Relaxed structures: GaBAs2

In GaBAs2, one As atom in 24 (site 3 of 6) was replaced by N, Si or Se. All runs used one cell of 48 atoms, in which the atoms and the lattice relaxed.

GaBAs2 (P3m1), relaxed in PBEsol:
{"group": "P3m1", "cell": {"a": 3.681, "c": 18.32}, "sites": [["As", "1a", 0, 0, 0.3987], ["As", "1a", 0, 0, 0.8795], ["As", "1b", "1/3", "2/3", 0.2137], ["As", "1b", "1/3", "2/3", 0.6931], ["As", "1c", "2/3", "1/3", 0.0267], ["As", "1c", "2/3", "1/3", 0.5459], ["B", "1a", 0, 0, 0.5111], ["B", "1a", 0, 0, 0.992], ["B", "1c", "2/3", "1/3", 0.6586], ["Ga", "1b", "1/3", "2/3", 0.3451], ["Ga", "1b", "1/3", "2/3", 0.8258], ["Ga", "1c", "2/3", "1/3", 0.1598]]}

N substituting for As (site 3 of 6) in GaBAs2 (P3m1), 1 in 24, relaxed in r2SCAN (doubtful: the result may have an error that comes from the set-up or the analysis):
48
Lattice="3.7548 -6.3967 0.0419 -7.4866 0.0133 -0.0391 -0.0977 0.0646 -18.1101" pbc="T T T"
B -3.832 -6.305 -17.957
B -5.706 -3.096 -17.962
B -1.968 -3.117 -17.978
B -0.113 -6.302 -17.94
As -0.141 -6.276 -15.852
As 3.644 -6.321 -15.859
As -5.697 -3.079 -15.903
As -1.967 -3.112 -15.92
Ga -3.837 -4.162 -14.96
Ga -2.012 -0.961 -15.002
Ga -0.088 -4.108 -14.895
Ga -5.762 -0.957 -14.882
As -2.053 -0.957 -12.587
As -3.831 -4.176 -12.547
As -0.122 -4.118 -12.45
As -5.783 -0.968 -12.428
B -1.886 -5.247 -11.869
B 1.761 -5.24 -11.93
B -3.882 -2.05 -11.947
B -0.336 -1.984 -11.563
N -0.609 -1.886 -10.057
As 1.909 -5.405 -9.895
As -3.701 -2.093 -9.906
As -1.722 -5.103 -9.824
B -1.54 -2.935 -9.423
B -0.562 -0.591 -9.383
B 0.018 -6.291 -9.229
B -5.033 -3.496 -9.156
As -0.038 -0.214 -7.409
As -5.547 -3.244 -7.281
As -1.754 -3.115 -7.331
As -3.736 0.022 -7.222
Ga -3.586 -4.388 -6.519
Ga -5.601 -1.082 -6.358
Ga 0.024 -4.245 -6.247
Ga -1.899 -1.059 -6.186
As -3.699 -4.297 -4.042
As 0.029 -4.252 -3.853
As -5.616 -1.073 -3.949
As -1.885 -1.06 -3.81
Ga -1.863 -5.319 -2.95
Ga -3.769 -2.176 -2.972
Ga 1.921 -5.283 -2.898
Ga 0.007 -2.11 -2.899
As -1.875 -5.305 -0.506
As 1.886 -5.296 -0.454
As -3.754 -2.119 -0.517
As 0.007 -2.111 -0.478

Si substituting for As (site 3 of 6) in GaBAs2 (P3m1), 1 in 24, relaxed in r2SCAN:
{"group": "P3m1", "cell": {"a": 7.36, "c": 18.418}, "sites": [["As", "1a", 0, 0, 0.0274], ["As", "1b", "1/3", "2/3", 0.2137], ["As", "1b", "1/3", "2/3", 0.6926], ["As", "1c", "2/3", "1/3", 0.3989], ["As", "1c", "2/3", "1/3", 0.8804], ["As", "3d", 0.0001, 0.5, 0.0275], ["As", "3d", 0.0015, 0.5008, 0.5455], ["As", "3d", 0.1664, 0.3329, 0.8796], ["As", "3d", 0.167, 0.3341, 0.3999], ["As", "3d", 0.3323, 0.1662, 0.6926], ["As", "3d", 0.3334, 0.1667, 0.214], ["B", "1a", 0, 0, 0.6563], ["B", "1c", "2/3", "1/3", 0.5115], ["B", "1c", "2/3", "1/3", 0.9921], ["B", "3d", 0.1622, 0.3243, 0.5125], ["B", "3d", 0.1667, 0.3333, 0.9917], ["B", "3d", 0.5007, 0.0013, 0.6579], ["Ga", "1a", 0, 0, 0.16], ["Ga", "1b", "1/3", "2/3", 0.3446], ["Ga", "1b", "1/3", "2/3", 0.8245], ["Ga", "3d", 0.3319, 0.1659, 0.3452], ["Ga", "3d", 0.3345, 0.1673, 0.8242], ["Ga", "3d", 0.5, 0, 0.1599], ["Si", "1a", 0, 0, 0.5464]]}

Si substituting for As (site 3 of 6) in GaBAs2 (P3m1), 1 in 24, relaxed in PBEsol:
{"group": "P3m1", "cell": {"a": 7.323, "c": 18.397}, "sites": [["As", "1a", 0, 0, 0.0268], ["As", "1b", "1/3", "2/3", 0.2139], ["As", "1b", "1/3", "2/3", 0.692], ["As", "1c", "2/3", "1/3", 0.3998], ["As", "1c", "2/3", "1/3", 0.8807], ["As", "3d", 0, 0.5, 0.0268], ["As", "3d", 0.0018, 0.5009, 0.5455], ["As", "3d", 0.1663, 0.3327, 0.8799], ["As", "3d", 0.1672, 0.3344, 0.4009], ["As", "3d", 0.3321, 0.166, 0.6918], ["As", "3d", 0.3334, 0.1667, 0.2144], ["B", "1a", 0, 0, 0.6565], ["B", "1c", "2/3", "1/3", 0.5122], ["B", "1c", "2/3", "1/3", 0.9922], ["B", "3d", 0.1627, 0.3254, 0.5133], ["B", "3d", 0.1667, 0.3333, 0.9918], ["B", "3d", 0.5006, 0.0011, 0.658], ["Ga", "1a", 0, 0, 0.1593], ["Ga", "1b", "1/3", "2/3", 0.3446], ["Ga", "1b", "1/3", "2/3", 0.8239], ["Ga", "3d", 0.3316, 0.1658, 0.3454], ["Ga", "3d", 0.3347, 0.1674, 0.8235], ["Ga", "3d", 0.5001, 0.0002, 0.1592], ["Si", "1a", 0, 0, 0.5464]]}

Se substituting for As (site 3 of 6) in GaBAs2 (P3m1), 1 in 24, spin-polarized, relaxed in r2SCAN:
{"group": "P3m1", "cell": {"a": 7.435, "c": 18.279}, "sites": [["As", "1a", 0, 0, 0.0277], ["As", "1b", "1/3", "2/3", 0.2111], ["As", "1b", "1/3", "2/3", 0.6938], ["As", "1c", "2/3", "1/3", 0.3985], ["As", "1c", "2/3", "1/3", 0.8778], ["As", "3d", 0.0044, 0.5022, 0.5461], ["As", "3d", 0.1666, 0.3332, 0.879], ["As", "3d", 0.1682, 0.3365, 0.3982], ["As", "3d", 0.333, 0.1665, 0.2144], ["As", "3d", 0.3332, 0.1666, 0.6926], ["As", "3d", 0.5005, 0.0009, 0.0272], ["B", "1a", 0, 0, 0.6582], ["B", "1c", "2/3", "1/3", 0.5111], ["B", "1c", "2/3", "1/3", 0.9911], ["B", "3d", 0.0017, 0.5009, 0.6589], ["B", "3d", 0.1665, 0.3329, 0.9921], ["B", "3d", 0.1808, 0.3616, 0.51], ["Ga", "1a", 0, 0, 0.1613], ["Ga", "1b", "1/3", "2/3", 0.3428], ["Ga", "1b", "1/3", "2/3", 0.8268], ["Ga", "3d", 0.3324, 0.1662, 0.826], ["Ga", "3d", 0.3334, 0.1667, 0.3467], ["Ga", "3d", 0.5011, 0.0022, 0.1607], ["Se", "1a", 0, 0, 0.5443]]}

Se substituting for As (site 3 of 6) in GaBAs2 (P3m1), 1 in 24, spin-polarized, relaxed in PBEsol:
{"group": "P3m1", "cell": {"a": 7.396, "c": 18.252}, "sites": [["As", "1a", 0, 0, 0.0269], ["As", "1b", "1/3", "2/3", 0.2116], ["As", "1b", "1/3", "2/3", 0.6929], ["As", "1c", "2/3", "1/3", 0.3996], ["As", "1c", "2/3", "1/3", 0.878], ["As", "3d", 0.0029, 0.5014, 0.5463], ["As", "3d", 0.1667, 0.3334, 0.8793], ["As", "3d", 0.1679, 0.3359, 0.3992], ["As", "3d", 0.333, 0.1665, 0.2145], ["As", "3d", 0.3335, 0.1667, 0.6919], ["As", "3d", 0.5004, 0.0008, 0.0264], ["B", "1a", 0, 0, 0.6583], ["B", "1c", "2/3", "1/3", 0.5123], ["B", "1c", "2/3", "1/3", 0.9911], ["B", "3d", 0.0009, 0.5004, 0.6591], ["B", "3d", 0.1665, 0.333, 0.9922], ["B", "3d", 0.179, 0.358, 0.5109], ["Ga", "1a", 0, 0, 0.1605], ["Ga", "1b", "1/3", "2/3", 0.3434], ["Ga", "1b", "1/3", "2/3", 0.8258], ["Ga", "3d", 0.3321, 0.166, 0.8254], ["Ga", "3d", 0.3337, 0.1668, 0.3467], ["Ga", "3d", 0.5011, 0.0022, 0.16], ["Se", "1a", 0, 0, 0.5442]]}
